Monoclinic CaCu2Au2Al8 from first principles

This crystal was built from CaCu4Al8 (I4/mmm) by replacing 50% of the Cu by Au in an ordered pattern.

Structure relaxed by r2SCAN in the program VASP. Also run on that structure: HLE17 (VASP). Relaxed separately: the machine-learned potential MACE-MPA-0.

Computing times, on virtual CPUs of a shared Intel Xeon server
Method | k-points | One run
r2SCAN (VASP) | 7×7×7 | not given
r2SCAN (GPAW) | 7×7×7 | 8.7 min on 8 CPUs
HLE17 (VASP) | 7×7×7 | not given
MACE-MPA-0 | n/a | under 1 s on 1 CPU
One run is the wall time to compute the 13-atom cell from scratch, at fixed geometry with those k-points, plus any analysis of its bands, orbitals and charges, which differs between methods.

HLE17 is the meta-GGA TPSS with its exchange raised by a quarter and its correlation halved, for band gaps. The density of states is a broadened average over interpolated bands, and can be 20% or more from the value at the Fermi level itself.

The crystal is monoclinic (C2/m). Its primitive cell in POSCAR format:
CaCu2Au2Al8
1.0
-4.4484 4.4942 2.6657
4.4484 -4.4662 2.6179
4.4484 4.4662 -2.6179
Al Ca Cu Au
8 1 2 2
Direct
0 0.3518 0.3518
0 0.6482 0.6482
0.3722 0.0202 0.352
0.6278 0.9798 0.648
0.5 0.28 0.78
0.5 0.72 0.22
0.2976 0.5139 0.7837
0.7024 0.4861 0.2163
0 0 0
0.5 0.5 0.5
0.5 0 0
0 0 0.5
0 0.5 0

Formation energy (eV/atom): r2SCAN gives −0.332, MACE-MPA-0 gives −0.304
Volume per atom (Å³): r2SCAN gives 16.20, MACE-MPA-0 gives 16.60
Bulk modulus (GPa): MACE-MPA-0 gives 102
Density of states within 0.4 eV of E_F (states/eV per atom): r2SCAN gives 0.22, HLE17 gives 0.26

It has no band gap in r2SCAN.

At 0 K, MACE-MPA-0 finds a vibration that is very soft or unstable.